Crystal record: CaCr2In4 (I4/mmm)

This crystal was derived from CaTi2Ga4 (I4/mmm) by replacing Ga by In, then replacing Ti by Cr.

Method
We optimised the atoms and lattice with plane-wave r2SCAN in our DFT code, keeping the symmetry. We then ran optB86b-vdW+SOC (VASP) on the result. For comparison we relaxed it with PBEsol (our DFT code).

Computing times, on virtual CPUs of a shared AMD EPYC server
Method | k-points | One run
r2SCAN (our DFT code) | 8×8×8 | 2 min on 1 CPU
PBEsol (our DFT code) | 8×8×8 | 68 s on 1 CPU
optB86b-vdW+SOC (VASP) | 8×8×8 | not given
r2SCAN+rVV10 (our DFT code) | 8×8×8 | 73 s on 1 CPU
PBEsol+DMFT (w2dynamics) | 8×8×8 | not given
One run is the wall time to compute the 7-atom cell from scratch, at fixed geometry with those k-points, plus any analysis of its bands, orbitals and charges, which differs between methods. DMFT's k-points and times are for primitive cells, which can have fewer atoms, and one run covers its bands and all the iterations of its loop.

r2SCAN tends to overstate a metal's moments. Bulk CaCr2In4 was computed with parallel spins. At its relaxed geometry under PBEsol, the lower of two antiparallel starts ends about 60 meV per magnetic atom lower, so the moment, gap and stability given are not the ground state's.

Structure
The crystal is tetragonal (I4/mmm). Its primitive cell in JSON:
{"lattice_angstrom": [[-3.6596, 3.6596, 2.9362], [3.6596, -3.6596, 2.9362], [3.6596, 3.6596, -2.9362]], "species": ["Ca", "Cr", "Cr", "In", "In", "In", "In"], "fractional": [[0.0, 0.0, 0.0], [0.75, 0.25, 0.5], [0.25, 0.75, 0.5], [0.2999, 0.2999, 0.5998], [0.7001, 0.7001, 0.4002], [0.2999, 0.7001, 0.0], [0.7001, 0.2999, 0.0]]}

Properties
Formation energy (eV/atom): r2SCAN gives −0.109, PBEsol gives 0.118
Spin moment per atom (μB): r2SCAN gives 1.08, PBEsol gives 0.93, optB86b-vdW+SOC gives 1.00
Volume per atom (Å³): r2SCAN gives 22.47, PBEsol gives 21.04
Bulk modulus (GPa): r2SCAN gives 53, PBEsol gives 59

It has no band gap in r2SCAN, and the states at the Fermi level are mainly In p and Cr d. Dynamical mean-field theory (PBEsol+DMFT in w2dynamics; U = 4.5 eV and J = 0.7 eV on Cr d) describes the paramagnet at 600 K. Such results depend on U and J. The paramagnet is a bad metal, in which d electrons of Cr scatter too strongly to form quasiparticles, so it has no mass enhancement. It has unscreened d moments of up to 4.2 μB.

Stability
At 0 K, PBEsol finds no imaginary vibration at the zone centre, though the machine-learned potential PET-OMat-S finds it unstable against strain.